Relaxed structures: TiMo3N4

In strained TiMo3N4, one N atom in 16 (next to 6 Mo) was replaced by O or S. All runs used one cell of 32 atoms, in which the atoms and the lattice normal to the strained plane relaxed.

O substituting for N (next to 6 Mo) in TiMo3N4 (P-6m2), under +1.5% of biaxial strain in the (0001) plane, 1 in 16, relaxed in PBE (VASP):
{"group": "P3m1", "cell": {"a": 5.799, "c": 11.261}, "sites": [["Mo", "1b", "1/3", "2/3", 0.2541], ["Mo", "1b", "1/3", "2/3", 0.7456], ["Mo", "1b", "1/3", "2/3", 0.9994], ["Mo", "3d", 0.3285, 0.1642, 0.7461], ["Mo", "3d", 0.3392, 0.1696, 0.9974], ["Mo", "3d", 0.358, 0.179, 0.2546], ["N", "1a", 0, 0, 0.883], ["N", "1c", "2/3", "1/3", 0.3809], ["N", "1c", "2/3", "1/3", 0.6248], ["N", "3d", 0.1666, 0.3331, 0.6219], ["N", "3d", 0.1671, 0.3342, 0.3751], ["N", "3d", 0.5001, 0.0003, 0.8774], ["N", "3d", 0.5009, 0.0018, 0.1192], ["O", "1a", 0, 0, 0.1351], ["Ti", "1b", "1/3", "2/3", 0.5], ["Ti", "3d", 0.3302, 0.1651, 0.5006]]}

S substituting for N (next to 6 Mo) in TiMo3N4 (P-6m2), under +1.5% of biaxial strain in the (0001) plane, 1 in 16, relaxed in PBE (VASP):
{"group": "P3m1", "cell": {"a": 5.799, "c": 11.398}, "sites": [["Mo", "1b", "1/3", "2/3", 0.2559], ["Mo", "1b", "1/3", "2/3", 0.7451], ["Mo", "1b", "1/3", "2/3", 0.9996], ["Mo", "3d", 0.3244, 0.1622, 0.745], ["Mo", "3d", 0.3461, 0.173, 0.9929], ["Mo", "3d", 0.3611, 0.1806, 0.2596], ["N", "1a", 0, 0, 0.8782], ["N", "1c", "2/3", "1/3", 0.3891], ["N", "1c", "2/3", "1/3", 0.6264], ["N", "3d", 0.0043, 0.5021, 0.8745], ["N", "3d", 0.1668, 0.3336, 0.6219], ["N", "3d", 0.1683, 0.3366, 0.3779], ["N", "3d", 0.502, 0.004, 0.1173], ["S", "1a", 0, 0, 0.1307], ["Ti", "1b", "1/3", "2/3", 0.5008], ["Ti", "3d", 0.3311, 0.1655, 0.5022]]}
